Relaxed structures: Cu7P

In Cu7P, every Cu atom was replaced by Li, Zn or Ag. Each began in the structure of Cu7P, and the atoms and the lattice relaxed within its symmetry.

Cu7P (Fm-3m), relaxed in BLYP (VASP):
{"group": "Fm-3m", "cell": {"a": 7.465}, "sites": [["Cu", "4a", 0, 0, 0], ["Cu", "24d", 0, 0.25, 0.25], ["P", "4b", 0, 0, 0.5]]}

Li7P (Fm-3m), unstable to distortion according to a learned potential, relaxed in PBEsol (our DFT code):
{"group": "Fm-3m", "cell": {"a": 8.009}, "sites": [["Li", "4a", 0, 0, 0], ["Li", "24d", 0, 0.25, 0.25], ["P", "4b", 0, 0, 0.5]]}

Li7P (Fm-3m), unstable to distortion according to a learned potential, relaxed in BLYP (VASP):
{"group": "Fm-3m", "cell": {"a": 8.087}, "sites": [["Li", "4a", 0, 0, 0], ["Li", "24d", 0, 0.25, 0.25], ["P", "4b", 0, 0, 0.5]]}

Zn7P (Fm-3m), unstable to distortion according to a learned potential, relaxed in PBEsol (our DFT code):
{"group": "Fm-3m", "cell": {"a": 7.706}, "sites": [["P", "4b", 0, 0, 0.5], ["Zn", "4a", 0, 0, 0], ["Zn", "24d", 0, 0.25, 0.25]]}

Zn7P (Fm-3m), unstable to distortion according to a learned potential, relaxed in BLYP (VASP):
{"group": "Fm-3m", "cell": {"a": 8.116}, "sites": [["P", "4b", 0, 0, 0.5], ["Zn", "4a", 0, 0, 0], ["Zn", "24d", 0, 0.25, 0.25]]}

Ag7P (Fm-3m), unstable to distortion according to a learned potential, relaxed in PBEsol (our DFT code):
{"group": "Fm-3m", "cell": {"a": 8.08}, "sites": [["Ag", "4a", 0, 0, 0], ["Ag", "24d", 0, 0.25, 0.25], ["P", "4b", 0, 0, 0.5]]}

Ag7P (Fm-3m), unstable to distortion according to a learned potential, relaxed in BLYP (VASP):
{"group": "Fm-3m", "cell": {"a": 8.49}, "sites": [["Ag", "4a", 0, 0, 0], ["Ag", "24d", 0, 0.25, 0.25], ["P", "4b", 0, 0, 0.5]]}

Zn7P (Fm-3m), held on the lattice of Cu7P, relaxed in r2SCAN (our DFT code):
{"group": "Fm-3m", "cell": {"a": 7.185}, "sites": [["P", "4b", 0, 0, 0.5], ["Zn", "4a", 0, 0, 0], ["Zn", "24d", 0, 0.25, 0.25]]}

Zn7P (Fm-3m), held on the lattice of Cu7P, relaxed in PBEsol (our DFT code):
{"group": "Fm-3m", "cell": {"a": 7.151}, "sites": [["P", "4b", 0, 0, 0.5], ["Zn", "4a", 0, 0, 0], ["Zn", "24d", 0, 0.25, 0.25]]}

Zn7P (Fm-3m), held on the lattice of Cu7P, relaxed in BLYP (VASP):
{"group": "Fm-3m", "cell": {"a": 7.464}, "sites": [["P", "4b", 0, 0, 0.5], ["Zn", "4a", 0, 0, 0], ["Zn", "24d", 0, 0.25, 0.25]]}
